Trigonal TlIn3N4 from first principles

The starting structure is that of InN (P6_3mc), with 1/4 of the In replaced by Tl in one ordered arrangement.

Method
The geometry is from PBEsol (VASP, 520 eV cutoff) under symmetry constraints. Values from the machine-learned potential SevenNet-0 follow a separate relaxation.

Computing times, on virtual CPUs of a shared server
Method | k-points | One run
PBEsol (VASP) | 9×9×3 | 2 min on 1 CPU
rSCAN (VASP) | 9×9×3 | 3.3 min on 2 CPUs
SevenNet-0 | n/a | under 1 s on 1 CPU
One run is the wall time to compute the 8-atom cell from scratch, at fixed geometry with those k-points, plus any analysis of its bands, orbitals and charges, which differs between methods.

Structure
data_TlIn3N4
_symmetry_space_group_name_H-M 'P3m1'
_symmetry_Int_Tables_number 156
_cell_length_a 3.569
_cell_length_b 3.569
_cell_length_c 11.569
_cell_angle_alpha 90
_cell_angle_beta 90
_cell_angle_gamma 120
loop_
_atom_site_label
_atom_site_fract_x
_atom_site_fract_y
_atom_site_fract_z
N1 0.3333 0.6667 0.5529
N2 0 0 0.818
N3 0.3333 0.6667 0.0627
N4 0 0 0.3083
In1 0 0 0.0045
In2 0.3333 0.6667 0.25
In3 0 0 0.4957
Tl1 0.3333 0.6667 0.748

Tl has 4 N at 2.21 to 2.26 Å; In has 4 N at 2.16 to 2.17 Å.

Properties
Formation energy (eV/atom): PBEsol gives 0.184, SevenNet-0 gives 0.268
Volume per atom (Å³): PBEsol gives 15.95, SevenNet-0 gives 16.61
Bulk modulus (GPa): SevenNet-0 gives 106

It has no band gap in PBEsol. The tight-binding model GFN1-xTB disagrees on the bulk modulus, giving 72 GPa.

Stability
At 0 K, SevenNet-0 finds no imaginary vibration in a supercell of 32 atoms. In PBEsol it is unstable against its elements.